Computed properties of Ti3Ta2 (P3m1)

The starting structure is that of Ti (P6_3/mmc), with 2/5 of the Ti replaced by Ta in one ordered arrangement.

The geometry is from PBEsol (VASP, 450 eV cutoff) under symmetry constraints. Single-point runs followed with rSCAN (GPAW). Values from the machine-learned potential PET-OMAD-S follow a separate relaxation.

Computing times, on virtual CPUs of a shared server
Method | k-points | One run
PBEsol (VASP) | 13×13×2 | not given
rSCAN (GPAW) | 13×13×2 | 6.9 min on 8 CPUs
PET-OMAD-S | n/a | under 1 s on 1 CPU
One run is the wall time to compute the 10-atom cell from scratch, at fixed geometry with those k-points, plus any analysis of its bands, orbitals and charges, which differs between methods.

A machine-learned potential finds that this structure, once disturbed, distorts and gains at least 67 meV per atom. The density of states is a broadened average over interpolated bands, and can be 20% or more from the value at the Fermi level itself.

The crystal is trigonal, P3m1 (No. 156), with a = 2.885 Å, c = 23.893 Å. Its sites are Ti 1c (2/3, 1/3, 0.1545), 1b (1/3, 2/3, 0.2503), 1c (2/3, 1/3, 0.3476), 1b (1/3, 2/3, 0.4432), 1c (2/3, 1/3, 0.7516), 1c (2/3, 1/3, 0.9523); Ta 1b (1/3, 2/3, 0.0534), 1c (2/3, 1/3, 0.5447), 1b (1/3, 2/3, 0.6504), 1b (1/3, 2/3, 0.8519).

Property | PBEsol | PET-OMAD-S | rSCAN
Formation energy (eV/atom) | 0.128 | 0.097 | n/a
Volume per atom (Å³) | 17.22 | 17.30 | n/a
Bulk modulus (GPa) | n/a | 141 | n/a
Density of states at E_F (states/eV per atom) | 1.42 | n/a | 1.27

It has no band gap in PBEsol, and the states at the Fermi level are mainly Ti d and Ta d.

At 0 K, PET-OMAD-S finds no imaginary vibration in a supercell of 40 atoms. In PBEsol it is unstable against its elements.